Relaxed structures: CuInSe2

Films of CuInSe2 with (11-20) faces were cut to different thicknesses. Each has the bulk's composition, and bare surfaces. Indices refer to the conventional cell of the ordered crystal (R3m). The in-plane lattice was held at the bulk's, and all atoms relaxed.

CuInSe2 (R3m), relaxed in PBE (VASP):
{"group": "R3m", "cell": {"a": 4.157, "c": 20.401}, "sites": [["Cu", "3a", 0, 0, 0.5106], ["In", "3a", 0, 0, 0.9903], ["Se", "3a", 0, 0, 0.3848], ["Se", "3a", 0, 0, 0.8643]]}

The (11-20) surface of CuInSe2 (R3m), 4.2 Å film, relaxed in PBE (VASP):
8
Lattice="7.2112 -0.0001 0 -2.3957 6.789 0 0 0 15.0782" pbc="T T F"
Se 3.681 2.145 6.183
Se -0.929 6.018 6.495
In 5.553 3.611 7.142
Cu 3.728 0.107 7.353
Cu 2.531 3.501 7.725
In 6.751 0.216 7.936
Se 0.269 2.623 8.584
Se 2.483 5.54 8.896

The (11-20) surface of CuInSe2 (R3m), 6.2 Å film, relaxed in PBE (VASP):
12
Lattice="7.2112 -0.0001 0 -2.3957 6.789 0 0 0 17.1565" pbc="T T F"
Se 3.506 2.372 6.255
Se -1.048 6.122 6.386
In 5.632 3.63 6.846
Cu 3.471 0.21 7.202
Se 0.27 2.651 8.578
Cu 3.147 2.712 8.578
Se 2.427 5.625 8.578
In 4.739 6.774 8.578
Cu 3.471 0.21 9.954
In 5.632 3.63 10.311
Se -1.048 6.122 10.77
Se 3.506 2.372 10.902

The (11-20) surface of CuInSe2 (R3m), 8.3 Å film, relaxed in PBE (VASP):
16
Lattice="7.2112 -0.0001 0 -2.3957 6.789 0 0 0 19.2347" pbc="T T F"
Se 3.44 2.283 6.232
Se -1.022 6.012 6.386
In 5.487 3.56 6.985
Cu 3.47 0.139 7.188
Cu 2.826 3.338 8.332
In 7.18 0.008 8.457
Se 0.26 2.671 8.56
Se 2.426 5.751 8.727
Se 3.624 2.356 10.508
Se -0.938 6.066 10.674
In 5.982 3.402 10.778
Cu 1.628 6.733 10.903
Cu 2.272 3.533 12.046
In 6.685 0.165 12.25
Se 0.175 2.618 12.849
Se 2.242 5.677 13.002
